Crystal record: Ir4CuAuZn6 (C2/m)

This crystal was built from Ir2AuZn3 (Cmmm) by replacing 50% of the Au by Cu in an ordered pattern.

Method
Structure relaxed by r2SCAN in our DFT code. Relaxed separately: the hybrid HSE06 (our DFT code), PBEsol (our DFT code) and the machine-learned potential PET-OMAD-S.

Computing times, on virtual CPUs of a shared AMD EPYC server
Method | k-points | One run
r2SCAN (our DFT code) | 6×6×5 | 84 s on 1 CPU
PBEsol (our DFT code) | 6×6×5 | 62 s on 1 CPU
r2SCAN+D3(BJ) (our DFT code) | 6×6×5 | 55 s on 1 CPU
HISS (our DFT code) | 6×6×5 | 58 s on 8 CPUs
HSE06 (our DFT code) | 6×6×5 | 55 s on 8 CPUs
PET-OMAD-S | n/a | under 1 s on 1 CPU
One run is the wall time to compute the 12-atom cell from scratch, at fixed geometry with those k-points, plus any analysis of its bands, orbitals and charges, which differs between methods.

HSE06 tends to make a metal's bands too wide and its moments too large, so a GGA is often nearer to measurement. The density of states is a broadened average over interpolated bands, and can be 20% or more from the value at the Fermi level itself.

Properties
Property | r2SCAN | HSE06 | PBEsol | PET-OMAD-S
Formation energy (eV/atom) | −0.224 | −0.274 | −0.171 | −0.191
Volume per atom (Å³) | 13.69 | 13.83 | 13.52 | 13.50
Bulk modulus (GPa) | 195 | 185 | 201 | 191
Density of states within 0.4 eV of E_F (states/eV per atom) | 0.22 | 0.16 | 0.25 | n/a
Shear modulus (GPa) | 78 | 83 | 77 | 68
Debye temperature from elasticity (K) | 325 | 335 | 322 | 304

It has no band gap in r2SCAN. It has none in HISS or HSE06 either. TM in the program VASP has no result, as its relaxation didn't settle in 14 steps.

Stability
At 0 K, PBEsol finds no imaginary vibration at the zone centre. Its r2SCAN energy of mixing from Ir2AuZn3 and Ir2CuZn3 in the Cmmm structure is +4 meV/atom.

Structure
{"space_group": "C2/m (No. 12)", "abc_angstrom": [8.374, 6.216, 6.648], "angles": [90, 108.35, 90], "sites": [["Zn", "4e", 0.25, 0.25, 0], ["Zn", "8j", 0.0863, 0.2463, 0.3445], ["Ir", "4i", 0.1682, 0, 0.6785], ["Ir", "4i", 0.3294, 0, 0.3218], ["Cu", "2a", 0, 0, 0], ["Au", "2b", 0, 0.5, 0]]}